Relaxed structures: Hf4InC2As

Films of Hf4InC2As with (11-20) faces were cut to different thicknesses. Each has the bulk's composition, and bare surfaces. Indices refer to the conventional cell of the ordered crystal (P-6m2). The in-plane lattice was held at the bulk's, and all atoms relaxed.

The (11-20) surface of Hf4InC2As (P-6m2), 5.0 Å film, relaxed in r2SCAN:
24
Lattice="13.6138 0 0 0 5.8354 0 0 0 16.3304" pbc="T T F"
As 6.807 1.291 6.069
Hf 4.826 3.015 6.519
Hf 8.788 3.015 6.519
Hf 2.56 0.828 6.613
Hf 11.054 0.828 6.613
In 0 2.594 6.594
C 3.751 4.898 6.656
C 9.863 4.898 6.656
Hf 5.071 0.051 8.165
Hf 8.543 0.051 8.165
C 3.759 1.953 8.165
C 9.854 1.953 8.165
Hf 2.463 3.946 8.165
As 6.807 3.865 8.165
Hf 11.151 3.946 8.165
In 0 5.691 8.165
Hf 2.56 0.828 9.718
Hf 11.054 0.828 9.718
In 0 2.594 9.737
C 3.751 4.898 9.675
C 9.863 4.898 9.675
Hf 4.826 3.015 9.811
Hf 8.788 3.015 9.811
As 6.807 1.291 10.262

The (11-20) surface of Hf4InC2As (P-6m2), 5.0 Å film, relaxed in PBEsol:
24
Lattice="13.6192 0 0 0 5.7679 0 0 0 16.3304" pbc="T T F"
As 6.81 1.256 6.162
Hf 4.818 2.97 6.536
Hf 8.801 2.97 6.536
Hf 2.551 0.826 6.629
Hf 11.068 0.826 6.629
In 0 2.598 6.608
C 3.747 4.842 6.651
C 9.872 4.842 6.651
Hf 5.068 0.054 8.165
Hf 8.551 0.054 8.165
C 3.738 1.933 8.165
C 9.882 1.933 8.165
As 6.81 3.791 8.165
Hf 2.472 3.903 8.165
Hf 11.148 3.903 8.165
In 0 5.613 8.165
Hf 2.551 0.826 9.702
Hf 11.068 0.826 9.702
In 0 2.598 9.723
C 3.747 4.842 9.679
C 9.872 4.842 9.679
Hf 4.818 2.97 9.795
Hf 8.801 2.97 9.795
As 6.81 1.256 10.168

The (11-20) surface of Hf4InC2As (P-6m2), 6.7 Å film, relaxed in r2SCAN:
32
Lattice="13.6138 0 0 0 5.8354 0 0 0 17.9956" pbc="T T F"
As 6.807 1.221 6.125
Hf 4.827 3.015 6.512
Hf 8.787 3.015 6.512
Hf 2.529 0.836 6.605
Hf 11.085 0.836 6.605
C 3.683 4.871 6.674
C 9.931 4.871 6.674
In 0 2.602 6.83
As 6.807 3.907 8.007
In 0 5.649 8
Hf 5.022 0.068 8.073
Hf 8.592 0.068 8.073
C 3.751 1.992 8.102
C 9.862 1.992 8.102
Hf 2.478 3.923 8.216
Hf 11.136 3.923 8.216
Hf 2.478 1.006 9.779
Hf 11.136 1.006 9.779
Hf 5.022 2.986 9.923
Hf 8.592 2.986 9.923
C 3.751 4.91 9.893
C 9.862 4.91 9.893
As 6.807 0.989 9.989
In 0 2.731 9.996
In 0 5.52 11.166
C 3.683 1.954 11.321
C 9.931 1.954 11.321
Hf 2.529 3.754 11.391
Hf 11.085 3.754 11.391
Hf 4.827 0.098 11.484
Hf 8.787 0.098 11.484
As 6.807 4.139 11.871

The (11-20) surface of Hf4InC2As (P-6m2), 6.7 Å film, relaxed in PBEsol:
32
Lattice="13.6192 0 0 0 5.7679 0 0 0 17.9956" pbc="T T F"
As 6.81 1.206 6.217
Hf 4.823 2.979 6.544
Hf 8.796 2.979 6.544
Hf 2.524 0.836 6.624
Hf 11.095 0.836 6.624
C 3.668 4.816 6.673
C 9.951 4.816 6.673
In 0 2.595 6.846
As 6.81 3.849 8.026
In 0 5.586 8.014
Hf 5.002 0.059 8.1
Hf 8.618 0.059 8.1
C 3.736 1.966 8.119
C 9.883 1.966 8.119
Hf 2.476 3.874 8.228
Hf 11.143 3.874 8.228
Hf 2.476 0.99 9.768
Hf 11.143 0.99 9.768
Hf 5.002 2.943 9.896
Hf 8.618 2.943 9.896
C 3.736 4.85 9.876
C 9.883 4.85 9.876
As 6.81 0.965 9.97
In 0 2.702 9.981
In 0 5.479 11.15
C 3.668 1.932 11.323
C 9.951 1.932 11.323
Hf 2.524 3.72 11.371
Hf 11.095 3.72 11.371
Hf 4.823 0.095 11.452
Hf 8.796 0.095 11.452
As 6.81 4.09 11.779

The (11-20) surface of Hf4InC2As (P-6m2), 8.3 Å film, relaxed in r2SCAN:
40
Lattice="13.6138 0 0 0 5.8354 0 0 0 19.6608" pbc="T T F"
As 6.807 1.269 6.007
Hf 4.83 3.006 6.502
Hf 8.784 3.006 6.502
Hf 2.507 0.811 6.639
Hf 11.107 0.811 6.639
C 3.689 4.871 6.655
C 9.925 4.871 6.655
In 0 2.654 6.786
As 6.807 3.891 8.011
Hf 5.014 0.04 8.097
Hf 8.6 0.04 8.097
C 3.732 1.959 8.098
C 9.881 1.959 8.098
Hf 2.49 3.919 8.208
Hf 11.123 3.919 8.208
In 0 5.716 8.181
Hf 2.511 0.98 9.83
As 6.807 1.015 9.83
Hf 11.103 0.98 9.83
In 0 2.835 9.83
Hf 4.944 2.94 9.83
Hf 8.67 2.94 9.83
C 3.771 4.907 9.83
C 9.842 4.907 9.83
Hf 2.49 3.919 11.453
Hf 11.123 3.919 11.453
In 0 5.716 11.479
Hf 5.014 0.04 11.563
Hf 8.6 0.04 11.563
C 3.732 1.959 11.562
C 9.881 1.959 11.562
As 6.807 3.891 11.65
In 0 2.654 12.875
Hf 2.507 0.811 13.022
Hf 11.107 0.811 13.022
C 3.689 4.871 13.006
C 9.925 4.871 13.006
Hf 4.83 3.006 13.159
Hf 8.784 3.006 13.159
As 6.807 1.269 13.654

The (11-20) surface of Hf4InC2As (P-6m2), 8.3 Å film, relaxed in PBEsol:
40
Lattice="13.6192 0 0 0 5.7679 0 0 0 19.6608" pbc="T T F"
As 6.81 1.247 6.132
Hf 4.812 2.958 6.538
Hf 8.808 2.958 6.538
Hf 2.505 0.815 6.658
Hf 11.114 0.815 6.658
C 3.679 4.814 6.669
C 9.94 4.814 6.669
In 0 2.649 6.812
As 6.81 3.823 8.033
Hf 5.004 0.038 8.114
Hf 8.615 0.038 8.114
C 3.71 1.936 8.128
C 9.909 1.936 8.128
Hf 2.484 3.875 8.22
Hf 11.135 3.875 8.22
In 0 5.655 8.188
Hf 2.503 0.967 9.83
As 6.81 0.991 9.83
Hf 11.116 0.967 9.83
In 0 2.815 9.83
Hf 4.93 2.908 9.83
Hf 8.69 2.908 9.83
C 3.756 4.849 9.83
C 9.864 4.849 9.83
Hf 2.484 3.875 11.44
Hf 11.135 3.875 11.44
Hf 5.004 0.038 11.547
Hf 8.615 0.038 11.547
C 3.71 1.936 11.533
C 9.909 1.936 11.533
In 0 5.655 11.472
As 6.81 3.823 11.628
In 0 2.649 12.848
Hf 2.505 0.815 13.003
Hf 11.114 0.815 13.003
C 3.679 4.814 12.992
C 9.94 4.814 12.992
Hf 4.812 2.958 13.123
Hf 8.808 2.958 13.123
As 6.81 1.247 13.529
